Relaxed structures: MgYNi4

In MgYNi4, every Y atom was replaced by Er or Lu. Each began in the structure of MgYNi4, and the atoms and the lattice relaxed within its symmetry.

MgYNi4 (F-43m), relaxed in PBEsol (VASP):
{"group": "F-43m", "cell": {"a": 6.905}, "sites": [["Mg", "4c", 0.25, 0.25, 0.25], ["Ni", "16e", 0.1239, 0.1239, 0.6239], ["Y", "4a", 0, 0, 0]]}

MgYNi4 (F-43m), relaxed in LDA (GPAW):
{"group": "F-43m", "cell": {"a": 6.819}, "sites": [["Mg", "4d", 0.25, 0.25, 0.75], ["Ni", "16e", 0.1239, 0.1239, 0.3761], ["Y", "4a", 0, 0, 0]]}

MgYNi4 (F-43m), relaxed in mBEEF (VASP):
{"group": "F-43m", "cell": {"a": 6.934}, "sites": [["Mg", "4c", 0.25, 0.25, 0.25], ["Ni", "16e", 0.1236, 0.1236, 0.6236], ["Y", "4a", 0, 0, 0]]}

MgErNi4 (F-43m), spin-polarized, relaxed in r2SCAN (VASP):
{"group": "F-43m", "cell": {"a": 6.909}, "sites": [["Er", "4a", 0, 0, 0], ["Mg", "4d", 0.25, 0.25, 0.75], ["Ni", "16e", 0.1238, 0.1238, 0.3762]]}

MgErNi4 (F-43m), spin-polarized, relaxed in mBEEF (VASP):
{"group": "F-43m", "cell": {"a": 6.901}, "sites": [["Er", "4a", 0, 0, 0], ["Mg", "4d", 0.25, 0.25, 0.75], ["Ni", "16e", 0.124, 0.124, 0.376]]}

MgLuNi4 (F-43m), relaxed in LDA (GPAW):
{"group": "F-43m", "cell": {"a": 6.761}, "sites": [["Lu", "4a", 0, 0, 0], ["Mg", "4d", 0.25, 0.25, 0.75], ["Ni", "16e", 0.1242, 0.1242, 0.3758]]}

MgLuNi4 (F-43m), relaxed in r2SCAN (VASP):
{"group": "F-43m", "cell": {"a": 6.879}, "sites": [["Lu", "4a", 0, 0, 0], ["Mg", "4c", 0.25, 0.25, 0.25], ["Ni", "16e", 0.124, 0.124, 0.624]]}

MgLuNi4 (F-43m), relaxed in mBEEF (VASP):
{"group": "F-43m", "cell": {"a": 6.862}, "sites": [["Lu", "4a", 0, 0, 0], ["Mg", "4d", 0.25, 0.25, 0.75], ["Ni", "16e", 0.124, 0.124, 0.376]]}
